Crystal record: Nd12Fe2Cd2In (I4/mmm)

The starting structure is that of Er12Fe2In3 (I4/mmm), with Er replaced by Nd, and the In on one of its sites replaced by Cd.

Method
VASP relaxed the atoms and the lattice in PBE, with PBE PAW potentials (Fe_pv, Cd, In_d, Nd_3), a 520 eV cutoff, Gaussian smearing of 0.1 eV and 4×4×4 k-points along the computed cell's own vectors. The spins are collinear and spin–orbit coupling is left out, so no moment has an orbital part. An atom's moment is the part within a sphere round it, so the atoms' moments needn't add up to the cell's. In a test, such moments on V to Ni lay typically 0.2 to 0.4 μB from measured ordered moments. In a test, a search of spin orders like the one below ended with antiparallel spins for three in four known antiferromagnets, and with parallel ones for seven in eight ferromagnets.

Computing times, on virtual CPUs of a shared Intel Xeon server
Method | k-points | Work | Runs | Total CPU time
PBE (VASP) | 4×4×4 | 1 cell of 17 atoms, relaxed | 5 | 4.7 h
A total includes any relaxation, mostly from another method's geometry, and further runs for band edges, spin states, other properties or references, whose cells and meshes can differ.

The 4f electrons of Nd are frozen in the core, as in Nd³⁺, so no computed moment includes theirs. By Hund's rules the free ion has 3.27 μB, from spin and orbit together, and a crystal's field can lower that. The PBE formation energy is against the pure elements, each relaxed by the same method, and has no fitted corrections. In a test on known compounds, such values lay typically 0.05 eV per atom from measured enthalpies, and over 0.18 in one case of ten. It doesn't show whether the crystal is stable against other compounds.

Structure
The crystal is tetragonal, I4/mmm (No. 139), with a = 9.821 Å, c = 10.565 Å. These and the sites are of the conventional cell, and the computed one has 17 atoms.

Element | Site | Position | Spin moment in PBE, without the 4f electrons of Nd (μB)
Fe | 4e | 0, 0, 0.3939 | 1.71
Cd | 4c | 0, 1/2, 0 | 0.01
In | 2a | 0, 0, 0 | 0.01
Nd | 8h | 0.3010, 0.3010, 0 | −0.12
Nd | 16n | 0, 0.2487, 0.2095 | −0.04

Results
Net spin moment of the 17-atom cell, without the 4f electrons of Nd: PBE gives 1.94 μB
Formation energy: PBE gives −0.098 eV/atom
Volume: PBE gives 29.97 Å³ per atom

In PBE the state given has parallel spins, and no gap or one of under 0.1 eV. Its spins started with sizes of 3 μB on Fe. The crystal was first relaxed from a start with parallel spins, and one other pattern of signs was then tried at that geometry. The first state is the one given. The other had antiparallel spins that cancel, and lay 119 meV per atom of Fe above it. An order that wasn't tried may lie lower. The relaxation kept the symmetry of the atoms and their starting spins. Any distortions of under 0.02 Å were then averaged out.